CdAl4Sb4S (R3m)

The starting structure is a calculated one, made by putting other elements into a structure from the Materials Project or the Crystallography Open Database and relaxing it with the learned potential PET-OMat.

How was it computed?
Structure relaxed by HSE06 in the program VASP. Relaxed separately: r2SCAN (VASP).

Computing times, on virtual CPUs of a shared Intel Xeon server
Method | k-points | One run
HSE06 (VASP) | 4×4×4 | 11 min on 16 CPUs
r2SCAN (VASP) | 6×6×6 | 4 min on 2 CPUs
mTASK (VASP) | 6×6×6 | 5.5 min on 1 CPU
One run is the wall time to compute the 10-atom cell from scratch, at fixed geometry with those k-points, plus any analysis of its bands, orbitals and charges, which differs between methods. Semilocal runs correct the energies, forces and stresses of HSE06 (VASP) for a coarse k-mesh, and a single run's time leaves them out.

Spin-orbit coupling is left out of the properties listed below, though the crystal holds Sb. The formation energy's elemental references include the S8 molecule. The HSE06 k-mesh is coarse, which can put its gap about 0.05 eV off.

Where are the atoms?
The crystal is trigonal (R3m). Its primitive cell in JSON:
{"lattice_angstrom": [[-2.1688, 3.7565, 0.0], [2.1688, 3.7565, 0.0], [-2.1688, -1.2522, -17.5747]], "species": ["Al", "Al", "Al", "Al", "S", "Cd", "Sb", "Sb", "Sb", "Sb"], "fractional": [[0.8039, 0.3922, 0.5882], [0.6061, 0.7878, 0.1817], [0.4028, 0.1944, 0.7916], [0.205, 0.5899, 0.3849], [0.6492, 0.7015, 0.0523], [0.0, 0.0, 0.9999], [0.8547, 0.2906, 0.436], [0.4536, 0.0928, 0.6392], [0.2558, 0.4884, 0.2327], [0.0526, 0.8947, 0.8421]]}

What does the calculation predict?
Method | Band gap (eV) | Formation energy (eV/atom) | Volume per atom (Å³)
HSE06 | 1.34 | −0.394 | 28.64
r2SCAN | 1.00 | −0.381 | 28.75

In HSE06 the gap is direct; the valence edge is mainly Sb p. mTASK in the program VASP disagrees on the band gap, giving 1.99 eV. PBEsol in the program VASP disagrees on the band gap, giving 0.56 eV. mBJ in the program VASP has no result, as it failed a test of convergence.

What is known of its stability?
At 0 K, the machine-learned potential SevenNet-0 finds no imaginary vibration in a supercell of 40 atoms.